CsNaSn2Cl6 (R3)

This crystal was modelled from KNaSn2Cl6 (R3) by replacing K by Cs.

How was it computed?
We optimised the atoms and lattice with plane-wave r2SCAN in our DFT code, keeping the symmetry. We then ran the hybrid HSE06 (VASP) on the result. For comparison we relaxed it with PBEsol (our DFT code).

Computing times, on virtual CPUs of a shared AMD EPYC server
Method | k-points | One run
r2SCAN (our DFT code) | 5×5×5 | 1.8 min on 1 CPU
PBEsol (our DFT code) | 5×5×5 | 44 s on 1 CPU
rSCAN (VASP) | 5×5×5 | not given
B3PW91 (VASP) | 3×3×3 | not given
HSE06 (VASP) | 3×3×3 | not given
One run is the wall time to compute the 10-atom cell from scratch, at fixed geometry with those k-points, plus any analysis of its bands, orbitals and charges, which differs between methods.

Where are the atoms?
The crystal is trigonal (R3). Its primitive cell in extended XYZ format, in Å:
10
Lattice="3.91 2.2575 6.2862 -3.91 2.2575 6.2862 0 -4.5149 6.2862" pbc="T T T"
Na 0 0 9.757
Cl -1.941 0.516 11.92
Cl 1.418 1.423 11.92
Cl 0.524 -1.939 11.92
Cl 2.623 0.533 8.579
Cl -0.85 -2.538 8.579
Cl -1.773 2.005 8.579
Cs 0 0 18.232
Sn 0 0 13.506
Sn 0 0 3.75

Cs has 6 Cl at 3.40 to 3.63 Å; Na has 6 Cl at 2.92 to 2.95 Å.

What is known of its stability?
At 0 K, r2SCAN finds no imaginary vibration at the zone centre, though PBEsol finds almost no stiffness against one strain.

What does the calculation predict?
Band gap (eV): r2SCAN gives 3.47, HSE06 gives 3.93, PBEsol gives 2.18
Formation energy (eV/atom): r2SCAN gives −1.558, PBEsol gives −1.417
Volume per atom (Å³): r2SCAN gives 33.29, PBEsol gives 31.33
Mean static permittivity: r2SCAN gives 8.2, PBEsol gives 21.0
Harmonic-mean electron mass (m_e): r2SCAN gives 1.102, PBEsol gives 1.116

In r2SCAN the gap is indirect; the valence edge is mainly Cl p and Sn s; the conduction edge is mainly Sn p.